Relaxed structures: Mg2LaPtGa

In Mg2LaPtGa, every Mg atom was replaced by Al, Zn or Ag. Each began in the structure of Mg2LaPtGa, and the atoms and the lattice relaxed within its symmetry.

Mg2LaPtGa (I4mm), relaxed in rVV10 (VASP):
{"group": "I4mm", "cell": {"a": 4.271, "c": 12.446}, "sites": [["Ga", "2a", 0, 0, 0.6095], ["La", "2a", 0, 0, 0.0005], ["Mg", "4b", 0, 0.5, 0.2585], ["Pt", "2a", 0, 0, 0.3994]]}

Mg2LaPtGa (I4mm), relaxed in r2SCAN (our DFT code):
{"group": "I4mm", "cell": {"a": 4.256, "c": 12.216}, "sites": [["Ga", "2a", 0, 0, 0.6081], ["La", "2a", 0, 0, 0.0014], ["Mg", "4b", 0, 0.5, 0.2588], ["Pt", "2a", 0, 0, 0.3994]]}

Al2LaPtGa (I4mm), relaxed in rVV10 (VASP):
{"group": "I4mm", "cell": {"a": 4.348, "c": 10.957}, "sites": [["Al", "4b", 0, 0.5, 0.2601], ["Ga", "2a", 0, 0, 0.6095], ["La", "2a", 0, 0, 0.0212], ["Pt", "2a", 0, 0, 0.3755]]}

Al2LaPtGa (I4mm), relaxed in r2SCAN (our DFT code):
{"group": "I4mm", "cell": {"a": 4.305, "c": 10.835}, "sites": [["Al", "4b", 0, 0.5, 0.2611], ["Ga", "2a", 0, 0, 0.6088], ["La", "2a", 0, 0, 0.0197], ["Pt", "2a", 0, 0, 0.3757]]}

Zn2LaPtGa (I4mm), relaxed in rVV10 (VASP):
{"group": "I4mm", "cell": {"a": 4.283, "c": 11.184}, "sites": [["Ga", "2a", 0, 0, 0.6208], ["La", "2a", 0, 0, 0.0032], ["Pt", "2a", 0, 0, 0.3945], ["Zn", "4b", 0, 0.5, 0.254]]}

Zn2LaPtGa (I4mm), relaxed in r2SCAN (our DFT code):
{"group": "I4mm", "cell": {"a": 4.283, "c": 10.666}, "sites": [["Ga", "2a", 0, 0, 0.6228], ["La", "2a", 0, 0, 0.0036], ["Pt", "2a", 0, 0, 0.3905], ["Zn", "4b", 0, 0.5, 0.2548]]}

Ag2LaPtGa (I4mm), relaxed in rVV10 (VASP):
{"group": "I4mm", "cell": {"a": 4.164, "c": 12.542}, "sites": [["Ag", "4b", 0, 0.5, 0.2514], ["Ga", "2a", 0, 0, 0.6169], ["La", "2a", 0, 0, 0.9909], ["Pt", "2a", 0, 0, 0.4159]]}

Ag2LaPtGa (I4mm), relaxed in r2SCAN (our DFT code):
{"group": "I4mm", "cell": {"a": 4.105, "c": 12.319}, "sites": [["Ag", "4b", 0, 0.5, 0.2514], ["Ga", "2a", 0, 0, 0.6172], ["La", "2a", 0, 0, 0.9906], ["Pt", "2a", 0, 0, 0.4158]]}

Ag2LaPtGa (I4mm), held on the lattice of Mg2LaPtGa, relaxed in PBEsol (our DFT code):
{"group": "I4mm", "cell": {"a": 4.188, "c": 12.317}, "sites": [["Ag", "4b", 0, 0.5, 0.2529], ["Ga", "2a", 0, 0, 0.6181], ["La", "2a", 0, 0, 0.9867], ["Pt", "2a", 0, 0, 0.416]]}

Ag2LaPtGa (I4mm), held on the lattice of Mg2LaPtGa, relaxed in rVV10 (VASP):
{"group": "I4mm", "cell": {"a": 4.271, "c": 12.445}, "sites": [["Ag", "4b", 0, 0.5, 0.2517], ["Ga", "2a", 0, 0, 0.6183], ["La", "2a", 0, 0, 0.9885], ["Pt", "2a", 0, 0, 0.4163]]}

Ag2LaPtGa (I4mm), held on the lattice of Mg2LaPtGa, relaxed in r2SCAN (our DFT code):
{"group": "I4mm", "cell": {"a": 4.258, "c": 12.207}, "sites": [["Ag", "4b", 0, 0.5, 0.2517], ["Ga", "2a", 0, 0, 0.6187], ["La", "2a", 0, 0, 0.9884], ["Pt", "2a", 0, 0, 0.416]]}
